Relaxed structures: VRu

In VRu, every V atom was replaced by Ti or Zr. Each began in the structure of VRu, and the atoms and the lattice relaxed within its symmetry.

TiRu (Pm-3m), held on the lattice of VRu, relaxed in PBEsol (Quantum ESPRESSO):
{"group": "Pm-3m", "cell": {"a": 2.969}, "sites": [["Ru", "1a", 0, 0, 0], ["Ti", "1b", 0.5, 0.5, 0.5]]}

TiRu (Pm-3m), held on the lattice of VRu, relaxed in LAK (VASP):
{"group": "Pm-3m", "cell": {"a": 3.028}, "sites": [["Ru", "1a", 0, 0, 0], ["Ti", "1b", 0.5, 0.5, 0.5]]}

TiRu (Pm-3m), held on the lattice of VRu, relaxed in LDA (SIESTA):
{"group": "Pm-3m", "cell": {"a": 2.957}, "sites": [["Ru", "1a", 0, 0, 0], ["Ti", "1b", 0.5, 0.5, 0.5]]}
